Relaxed structures: Ta2Cr2O11

In Ta2Cr2O11, one O atom in 22 (site 3 of 3) was replaced by H or S. All runs used one cell of 30 atoms, in which the atoms and the lattice relaxed.

Ta2Cr2O11 (R-3m), relaxed in r2SCAN+rVV10:
{"group": "R-3m", "cell": {"a": 5.527, "c": 23.802}, "sites": [["Cr", "6c", 0, 0, 0.3816], ["O", "6c", 0, 0, 0.3158], ["O", "9d", 0, 0.5, 0.5], ["O", "18h", 0.0043, 0.5022, 0.2624], ["Ta", "6c", 0, 0, 0.1237]]}

H substituting for O (site 3 of 3) in Ta2Cr2O11 (R-3m), 1 in 22, spin-polarized, relaxed in r2SCAN+rVV10:
30
Lattice="5.4183 0.071 0.0282 2.6477 -4.7278 0.0282 -0.126 -3.1264 -15.8239" pbc="T T T"
O 5.31 -6.265 -15.353
Cr 2.617 -4.71 -14.607
O 1.189 -3.886 -14.441
O 2.482 -6.203 -13.885
O 3.843 -3.847 -13.885
Ta 5.454 -3.149 -12.824
O 1.605 -2.522 -12.058
O 5.634 -4.857 -12.03
O 4.31 -2.489 -11.468
Ta 5.399 -6.316 -10.825
O 3.792 -5.389 -9.979
O 2.468 -3.056 -9.47
O 6.528 -5.338 -9.441
Cr 2.564 -4.679 -9.099
O 5.141 -2.968 -8.203
O 2.825 -4.83 -7.568
Cr 5.425 -3.132 -6.669
O 5.512 -4.749 -6.319
O 1.451 -2.47 -6.347
O 4.193 -2.421 -5.763
Ta 2.63 -1.518 -4.907
O 3.64 -5.301 -4.388
O 6.314 -5.24 -3.696
O 2.277 -2.919 -3.724
Ta 2.6 -4.7 -3.003
O 3.938 -3.958 -1.823
O 5.397 -1.432 -1.823
H 6.399 -3.695 -1.555
Cr 5.09 -2.939 -1.04
O 3.069 -1.772 -0.319

H substituting for O (site 3 of 3) in Ta2Cr2O11 (R-3m), 1 in 22, spin-polarized, relaxed in rVV10:
30
Lattice="5.4987 0.0625 0.0256 2.6952 -4.7933 0.0256 -0.1135 -3.1717 -16.0771" pbc="T T T"
O 5.433 -6.374 -15.634
Cr 2.66 -4.773 -14.836
O 1.211 -3.936 -14.645
O 2.534 -6.291 -14.111
O 3.911 -3.905 -14.111
Ta 5.534 -3.195 -13.03
O 5.7 -4.914 -12.199
O 1.606 -2.542 -12.225
O 4.353 -2.513 -11.677
Ta 5.486 -6.404 -10.993
O 3.869 -5.471 -10.104
O 6.646 -5.427 -9.598
O 2.524 -3.104 -9.623
Cr 2.616 -4.747 -9.234
O 5.236 -3.023 -8.349
O 2.863 -4.89 -7.674
Cr 5.506 -3.179 -6.788
O 5.589 -4.815 -6.417
O 1.466 -2.495 -6.442
O 4.248 -2.453 -5.89
Ta 2.675 -1.545 -5.002
O 3.729 -5.39 -4.427
O 6.448 -5.339 -3.781
O 2.349 -2.977 -3.806
Ta 2.649 -4.767 -3.049
O 4.022 -4.016 -1.858
O 5.489 -1.474 -1.858
H 6.547 -3.78 -1.613
Cr 5.22 -3.014 -1.093
O 3.087 -1.782 -0.319

S substituting for O (site 3 of 3) in Ta2Cr2O11 (R-3m), 1 in 22, relaxed in r2SCAN+rVV10:
30
Lattice="5.4328 0.0534 -0.1537 2.6701 -4.7316 -0.1537 0.4418 -3.4451 -16.8231" pbc="T T T"
O 2.575 -4.677 -16.893
Cr 2.884 -4.855 -15.372
O 2.978 -6.485 -15.037
O 4.342 -4.122 -15.037
O 1.673 -4.156 -14.46
Ta 5.542 -3.2 -13.659
O 6.677 -7.045 -13.118
O 3.977 -7.082 -12.496
O 5.359 -4.688 -12.496
Ta 5.573 -6.408 -11.714
O 7.195 -5.72 -10.689
O 3.118 -3.425 -10.535
O 4.459 -5.764 -10.107
Cr 3.035 -4.943 -9.845
O 5.418 -3.128 -8.826
O 2.82 -4.818 -8.301
Cr 5.714 -3.299 -7.301
O 5.802 -4.92 -6.959
O 1.729 -2.618 -6.806
O 4.493 -2.594 -6.374
Ta 2.956 -1.706 -5.422
O 4.027 -5.515 -5.011
O 6.743 -5.483 -4.387
O 2.687 -3.152 -4.233
Ta 3.003 -4.924 -3.569
O 4.623 -4.247 -2.614
O 5.99 -1.88 -2.614
Cr 5.661 -3.269 -1.72
S 7.428 -4.289 -1.329
O 5.026 -2.902 -0.342

S substituting for O (site 3 of 3) in Ta2Cr2O11 (R-3m), 1 in 22, relaxed in rVV10:
30
Lattice="5.5148 0.0464 -0.1404 2.7172 -4.7992 -0.1404 0.4078 -3.4659 -16.9662" pbc="T T T"
Cr 2.913 -4.912 -15.514
O 3 -6.561 -15.156
O 4.385 -4.163 -15.156
O 1.671 -4.195 -14.619
Ta 5.613 -3.241 -13.77
O 6.793 -7.152 -13.169
O 4.048 -7.183 -12.604
O 5.447 -4.76 -12.604
Ta 5.64 -6.487 -11.782
O 7.264 -5.78 -10.72
O 3.123 -3.447 -10.579
O 4.488 -5.821 -10.185
Cr 3.048 -4.99 -9.893
O 5.499 -3.175 -8.917
O 2.851 -4.876 -8.321
Cr 5.785 -3.34 -7.364
O 5.871 -4.981 -7.006
O 1.735 -2.641 -6.866
O 4.538 -2.62 -6.443
Ta 2.985 -1.723 -5.472
O 4.09 -5.592 -5.021
O 6.845 -5.562 -4.412
O 2.724 -3.193 -4.272
Ta 3.033 -4.981 -3.58
O 4.662 -4.291 -2.6
O 6.047 -1.892 -2.6
Cr 5.717 -3.301 -1.696
S 7.508 -4.335 -1.31
O 5.084 -2.935 -0.291
O 2.217 -1.28 -0.1
